Trigonal MgCdZn2Te4 from first principles

This crystal was modelled from MgCdZn2O4 (R3m; itself made from ZnO by substitution) by replacing O by Te.

Method
Our DFT code relaxed the cell in r2SCAN, with our DFT code's soft PAW datasets, plane waves to 500 eV, Gaussian smearing of 0.02 eV. That geometry also served for the hybrid HSE06 (our DFT code).

Computing times, on virtual CPUs of a shared AMD EPYC server
Method | k-points | One run
r2SCAN (our DFT code) | 7×7×7 | 2.7 min on 1 CPU
r2SCAN+D4 (our DFT code) | 7×7×7 | 1.8 min on 2 CPUs
TASK (VASP) | 7×7×7 | not given
HSE06 (our DFT code) | 4×4×4 | 65 s on 2 CPUs
DSH+SOC (our DFT code) | 4×4×4 | 4.3 min on 8 CPUs
One run is the wall time to compute the 8-atom cell from scratch, at fixed geometry with those k-points, plus any analysis of its bands, orbitals and charges, which differs between methods. One run of DSH+SOC (our DFT code) leaves out the run for its permittivity.

Spin-orbit coupling is left out of the properties listed below, though the crystal holds Te. For the thermal conductivity, force constants were fitted to randomly displaced supercells, with k-meshes of their own, for the phonons' Boltzmann equation with three-phonon, four-phonon and isotope scattering. The crystal is perfect, ordered and at its 0 K volume, and conduction and scattering by electrons are left out. With r2SCAN or PBEsol, half of about 90 measured crystals came within a fifth and nine in ten within a factor of 2, not counting the softest and most anharmonic, for which no value is given. A random alloy can conduct several times less than an ordered one, and tens of times less if its masses differ widely. A learned potential lacks long-range dipole forces, and is typically 10 to 25% from DFT.

Structure
data_MgCdZn2Te4
_symmetry_space_group_name_H-M 'R3m'
_symmetry_Int_Tables_number 160
_cell_length_a 4.451
_cell_length_b 4.451
_cell_length_c 44.023
_cell_angle_alpha 90
_cell_angle_beta 90
_cell_angle_gamma 120
loop_
_atom_site_label
_atom_site_fract_x
_atom_site_fract_y
_atom_site_fract_z
Te1 0 0 0.3082
Te2 0 0 0.5626
Te3 0 0 0.8171
Te4 0 0 0.0611
Mg1 0 0 0.9977
Zn1 0 0 0.248
Zn2 0 0 0.5024
Cd1 0 0 0.753

Stability
At 0 K, r2SCAN finds no imaginary vibration at the zone centre, though PBEsol in our DFT code finds a vibration that is very soft or unstable.

Properties
Property | r2SCAN | HSE06
Band gap (eV) | 1.59 | 1.99
Formation energy (eV/atom) | −0.670 | n/a
Volume per atom (Å³) | 31.47 | n/a
Mean lattice thermal conductivity at 300 K (W/(m K)) | 5.51 | n/a

In r2SCAN the gap is direct; the valence edge is mainly Te p; the conduction edge is mainly Zn s and Te s. Local-orbital PBEsol in the program CP2K disagrees on the band gap, giving 0.90 eV. VdW-DF-cx in the program VASP disagrees on the band gap, giving 1.00 eV.